Relaxed structures: LaRhBN

Films of LaRhBN with (001) faces were cut to different thicknesses. Each has the bulk's composition, and bare surfaces. Indices refer to the conventional cell of the ordered crystal (P4/nmm). The in-plane lattice was held at the bulk's, and all atoms relaxed.

The (001) surface of LaRhBN (P4/nmm), 7.5 Å film, relaxed in r2SCAN:
8
Lattice="3.8788 0 0 0 3.8788 0 0 0 18.1009" pbc="T T F"
N 1.939 0 6.52
La 0 1.939 6.653
B 1.939 0 7.959
Rh 0 0 9.05
Rh 1.939 1.939 9.05
B 0 1.939 10.142
La 1.939 0 11.448
N 0 1.939 11.581

The (001) surface of LaRhBN (P4/nmm), 7.5 Å film, relaxed in PBEsol:
8
Lattice="3.8346 0 0 0 3.8346 0 0 0 18.1009" pbc="T T F"
N 1.917 0 6.506
La 0 1.917 6.65
B 1.917 0 7.95
Rh 0 0 9.05
Rh 1.917 1.917 9.05
B 0 1.917 10.151
La 1.917 0 11.451
N 0 1.917 11.595

The (001) surface of LaRhBN (P4/nmm), 14.9 Å film, relaxed in r2SCAN:
16
Lattice="3.8788 0 0 0 3.8788 0 0 0 25.564" pbc="T T F"
N 1.939 0 6.507
La 0 1.939 6.653
B 1.939 0 7.946
Rh 0 0 9.041
Rh 1.939 1.939 9.041
B 0 1.939 10.121
La 1.939 0 11.482
N 0 1.939 11.581
N 1.939 0 13.983
La 0 1.939 14.082
B 1.939 0 15.443
Rh 0 0 16.523
Rh 1.939 1.939 16.523
B 0 1.939 17.618
La 1.939 0 18.911
N 0 1.939 19.057

The (001) surface of LaRhBN (P4/nmm), 14.9 Å film, relaxed in PBEsol:
16
Lattice="3.8346 0 0 0 3.8346 0 0 0 25.564" pbc="T T F"
N 1.917 0 6.504
La 0 1.917 6.656
B 1.917 0 7.95
Rh 0 0 9.049
Rh 1.917 1.917 9.049
B 0 1.917 10.134
La 1.917 0 11.497
N 0 1.917 11.596
N 1.917 0 13.968
La 0 1.917 14.067
B 1.917 0 15.43
Rh 0 0 16.515
Rh 1.917 1.917 16.515
B 0 1.917 17.614
La 1.917 0 18.908
N 0 1.917 19.059

The (001) surface of LaRhBN (P4/nmm), 22.4 Å film, relaxed in r2SCAN:
24
Lattice="3.8788 0 0 0 3.8788 0 0 0 33.0271" pbc="T T F"
N 1.939 0 6.507
La 0 1.939 6.648
B 1.939 0 7.947
Rh 0 0 9.037
Rh 1.939 1.939 9.037
B 0 1.939 10.116
La 1.939 0 11.478
N 0 1.939 11.577
N 1.939 0 13.972
La 0 1.939 14.083
B 1.939 0 15.436
Rh 0 0 16.514
Rh 1.939 1.939 16.514
B 0 1.939 17.591
La 1.939 0 18.944
N 0 1.939 19.055
N 1.939 0 21.45
La 0 1.939 21.549
B 1.939 0 22.911
Rh 0 0 23.99
Rh 1.939 1.939 23.99
B 0 1.939 25.08
La 1.939 0 26.379
N 0 1.939 26.52

The (001) surface of LaRhBN (P4/nmm), 22.4 Å film, relaxed in PBEsol:
24
Lattice="3.8346 0 0 0 3.8346 0 0 0 33.0271" pbc="T T F"
N 1.917 0 6.505
La 0 1.917 6.654
B 1.917 0 7.951
Rh 0 0 9.048
Rh 1.917 1.917 9.048
B 0 1.917 10.136
La 1.917 0 11.496
N 0 1.917 11.599
N 1.917 0 13.964
La 0 1.917 14.073
B 1.917 0 15.429
Rh 0 0 16.514
Rh 1.917 1.917 16.514
B 0 1.917 17.598
La 1.917 0 18.954
N 0 1.917 19.063
N 1.917 0 21.428
La 0 1.917 21.531
B 1.917 0 22.891
Rh 0 0 23.979
Rh 1.917 1.917 23.979
B 0 1.917 25.076
La 1.917 0 26.373
N 0 1.917 26.522
